Relaxed structures: CdHgZn2Te4

A uniaxial stress strained CdHgZn2Te4 along [010]. Positive strain is tensile. Indices refer to the conventional cell of the ordered crystal (Cm). The atoms and the rest of the lattice relaxed, so that the only stress is the imposed one.

CdHgZn2Te4 (Cm), +1% uniaxial strain along [010], relaxed in PBE (VASP):
{"group": "Cm", "cell": {"a": 16.73, "b": 4.561, "c": 7.814, "beta": 117.51}, "sites": [["Cd", "2a", 0.0046, 0.5, 0.1731], ["Hg", "2a", 0.2453, 0.5, 0.0803], ["Te", "2a", 0.0531, 0.5, 0.8685], ["Te", "2a", 0.0709, 0, 0.4173], ["Te", "2a", 0.3129, 0, 0.97], ["Te", "2a", 0.3132, 0.5, 0.4925], ["Zn", "2a", 0.2536, 0, 0.5894], ["Zn", "2a", 0.4963, 0.5, 0.6589]]}

CdHgZn2Te4 (Cm), +2% uniaxial strain along [010], relaxed in PBE (VASP):
{"group": "Cm", "cell": {"a": 16.691, "b": 4.606, "c": 7.781, "beta": 117.45}, "sites": [["Cd", "2a", 0.005, 0.5, 0.1727], ["Hg", "2a", 0.2457, 0.5, 0.0811], ["Te", "2a", 0.0531, 0.5, 0.8661], ["Te", "2a", 0.0706, 0, 0.4148], ["Te", "2a", 0.3127, 0, 0.972], ["Te", "2a", 0.3131, 0.5, 0.4946], ["Zn", "2a", 0.2535, 0, 0.5903], ["Zn", "2a", 0.4964, 0.5, 0.6585]]}

CdHgZn2Te4 (Cm), +3% uniaxial strain along [010], relaxed in PBE (VASP):
{"group": "Cm", "cell": {"a": 16.648, "b": 4.651, "c": 7.747, "beta": 117.38}, "sites": [["Cd", "2a", 0.0053, 0.5, 0.1719], ["Hg", "2a", 0.246, 0.5, 0.0822], ["Te", "2a", 0.053, 0.5, 0.8632], ["Te", "2a", 0.0703, 0, 0.4119], ["Te", "2a", 0.3125, 0, 0.9745], ["Te", "2a", 0.313, 0.5, 0.4971], ["Zn", "2a", 0.2536, 0, 0.5916], ["Zn", "2a", 0.4963, 0.5, 0.6575]]}

CdHgZn2Te4 (Cm), +3% uniaxial strain along [010], other dimensions held, relaxed in PBE (VASP):
{"group": "Cm", "cell": {"a": 16.769, "b": 4.651, "c": 7.846, "beta": 117.57}, "sites": [["Cd", "2a", 0.0052, 0.5, 0.1723], ["Hg", "2a", 0.2463, 0.5, 0.0816], ["Te", "2a", 0.0532, 0.5, 0.8662], ["Te", "2a", 0.07, 0, 0.4139], ["Te", "2a", 0.3125, 0, 0.9719], ["Te", "2a", 0.3129, 0.5, 0.4946], ["Zn", "2a", 0.2535, 0, 0.5908], ["Zn", "2a", 0.4965, 0.5, 0.6586]]}
